Relaxed structures: TaNb5As3P3

One point defect at a time was put into TaNb5As3P3: P-on-As antisite (site 3 of 3); Ta vacancy. The perfect cell has 48 atoms. Its lattice was held, and the atoms relaxed.

A neutral P-on-As antisite (site 3 of 3) in TaNb5As3P3 (Imm2), 48-atom cell, relaxed in r2SCAN:
48
Lattice="6.8263 0 0 3.4132 6.7508 0 1.7066 1.6877 17.4329" pbc="T T T"
Ta 1.706 1.689 0.071
Ta 5.12 1.687 0.071
Ta 5.12 5.063 0.07
Ta 8.533 5.063 0.071
P 5.12 3.374 1.95
P 8.533 3.385 1.953
P 8.533 6.741 1.953
P 5.12 6.752 1.95
Nb 3.413 1.688 2.856
Nb 6.826 1.688 2.856
Nb 3.441 5.063 2.886
Nb 6.799 5.063 2.886
As 1.707 1.712 4.841
As 5.12 1.663 4.841
P 5.12 5.063 4.84
As 8.533 5.063 4.85
Nb 3.448 3.401 5.836
Nb 6.792 3.401 5.836
Nb 6.792 6.726 5.836
Nb 10.274 6.726 5.836
P 3.413 1.688 7.73
P 6.826 1.688 7.73
P 3.418 5.063 7.748
P 6.822 5.063 7.748
Nb 5.12 3.371 8.655
Nb 8.533 3.375 8.654
Nb 5.12 6.755 8.655
Nb 8.533 6.751 8.654
As 3.413 3.375 10.652
As 6.827 3.375 10.652
As 6.827 6.751 10.652
As 10.239 6.751 10.652
Nb 1.706 1.688 11.673
Nb 5.12 1.688 11.673
Nb 5.12 5.063 11.673
Nb 8.533 5.063 11.672
P 5.12 3.375 13.571
P 8.533 3.375 13.571
P 5.12 6.751 13.571
P 8.533 6.751 13.571
Nb 3.413 1.688 14.491
Nb 6.826 1.687 14.491
Nb 3.413 5.063 14.49
Nb 6.826 5.063 14.491
As 1.707 1.688 16.484
As 5.119 1.687 16.484
As 5.12 5.063 16.484
As 8.533 5.063 16.484

A neutral P-on-As antisite (site 3 of 3) in TaNb5As3P3 (Imm2), 48-atom cell, relaxed in PBEsol:
48
Lattice="6.7928 0 0 3.3964 6.7104 0 1.6982 1.6776 17.1972" pbc="T T T"
Ta 1.698 1.679 0.066
Ta 5.095 1.676 0.066
Ta 5.095 5.033 0.065
Ta 8.491 5.033 0.066
P 5.095 3.353 1.934
P 8.491 3.365 1.938
P 5.095 6.712 1.934
P 8.491 6.701 1.938
Nb 3.396 1.677 2.819
Nb 6.793 1.677 2.819
Nb 3.424 5.033 2.848
Nb 6.765 5.033 2.848
As 1.698 1.705 4.783
As 5.095 1.651 4.783
P 5.095 5.033 4.778
As 8.491 5.033 4.791
Nb 3.433 3.381 5.755
Nb 6.757 3.381 5.755
Nb 6.757 6.685 5.755
Nb 10.226 6.685 5.755
P 3.396 1.678 7.63
P 6.793 1.678 7.63
P 3.401 5.033 7.649
P 6.788 5.033 7.649
Nb 5.095 3.35 8.535
Nb 8.491 3.355 8.533
Nb 5.095 6.715 8.535
Nb 8.491 6.711 8.533
As 3.396 3.355 10.509
As 6.793 3.355 10.509
As 6.793 6.711 10.509
As 10.189 6.711 10.509
Nb 1.698 1.678 11.51
Nb 5.095 1.678 11.51
Nb 5.095 5.033 11.509
Nb 8.491 5.033 11.508
P 5.095 3.355 13.389
P 8.491 3.355 13.388
P 5.095 6.71 13.389
P 8.491 6.71 13.388
Nb 3.396 1.678 14.287
Nb 6.793 1.677 14.287
Nb 3.396 5.033 14.287
Nb 6.793 5.032 14.287
As 1.699 1.677 16.257
As 5.094 1.677 16.257
As 5.095 5.033 16.257
As 8.491 5.033 16.257

A neutral Ta vacancy in TaNb5As3P3 (Imm2), 48-atom cell, relaxed in r2SCAN:
47
Lattice="6.8263 0 0 3.4132 6.7508 0 1.7066 1.6877 17.4329" pbc="T T T"
Ta 8.533 5.063 0.017
Ta 5.12 1.645 0.053
Ta 1.706 1.731 0.052
P 5.12 3.344 1.871
P 8.533 3.416 1.93
P 8.533 6.71 1.93
P 5.12 6.783 1.871
Nb 3.413 1.688 2.844
Nb 6.826 1.688 2.844
Nb 3.439 5.063 2.834
Nb 6.8 5.063 2.834
As 1.707 1.681 4.835
As 5.12 1.694 4.835
As 5.12 5.063 4.842
As 8.533 5.063 4.819
Nb 3.407 3.38 5.859
Nb 6.833 3.38 5.859
Nb 6.833 6.746 5.858
Nb 10.233 6.746 5.858
P 3.413 1.687 7.752
P 6.826 1.687 7.753
P 3.412 5.063 7.755
P 6.827 5.063 7.755
Nb 5.12 3.376 8.669
Nb 8.533 3.374 8.67
Nb 5.119 6.75 8.669
Nb 8.533 6.752 8.67
As 3.413 3.373 10.665
As 6.826 3.377 10.665
As 6.826 6.751 10.665
As 10.239 6.751 10.668
Nb 1.708 1.687 11.688
Nb 5.118 1.687 11.688
Nb 5.121 5.063 11.687
Nb 8.531 5.063 11.688
P 5.119 3.376 13.58
P 8.533 3.376 13.58
P 5.151 6.751 13.59
P 8.502 6.751 13.589
Nb 3.413 1.712 14.494
Nb 6.826 1.683 14.508
Nb 6.826 5.039 14.494
Nb 3.413 5.068 14.508
As 1.739 1.645 16.498
As 5.087 1.645 16.499
As 5.153 5.106 16.499
As 8.499 5.107 16.499

A neutral Ta vacancy in TaNb5As3P3 (Imm2), 48-atom cell, relaxed in PBEsol:
47
Lattice="6.7928 0 0 3.3964 6.7104 0 1.6982 1.6776 17.1972" pbc="T T T"
Ta 5.095 1.622 0.038
Ta 1.698 1.734 0.038
Ta 8.491 5.033 0.02
P 5.095 3.335 1.831
P 5.095 6.731 1.831
P 8.491 3.391 1.918
P 8.491 6.675 1.918
Nb 3.397 1.678 2.798
Nb 6.793 1.678 2.798
Nb 3.424 5.033 2.793
Nb 6.766 5.033 2.793
As 1.698 1.669 4.769
As 5.095 1.686 4.769
As 5.095 5.033 4.779
As 8.491 5.033 4.755
Nb 3.389 3.358 5.776
Nb 6.8 3.358 5.775
Nb 6.8 6.707 5.775
Nb 10.182 6.707 5.775
P 3.396 1.677 7.652
P 6.793 1.677 7.652
P 3.395 5.033 7.654
P 6.794 5.033 7.654
Nb 5.095 3.356 8.548
Nb 8.491 3.354 8.549
Nb 5.094 6.71 8.549
Nb 8.491 6.712 8.549
As 3.396 3.352 10.523
As 6.793 3.357 10.523
As 6.793 6.711 10.525
As 10.189 6.71 10.525
Nb 1.699 1.678 11.527
Nb 5.094 1.678 11.527
Nb 5.096 5.032 11.526
Nb 8.49 5.032 11.527
P 5.094 3.355 13.406
P 8.491 3.355 13.406
P 5.121 6.71 13.409
P 8.466 6.71 13.409
Nb 3.397 1.695 14.289
Nb 6.793 1.67 14.313
Nb 3.396 5.04 14.313
Nb 6.793 5.015 14.289
As 1.753 1.616 16.287
As 5.039 1.616 16.287
As 5.15 5.096 16.287
As 8.435 5.096 16.287
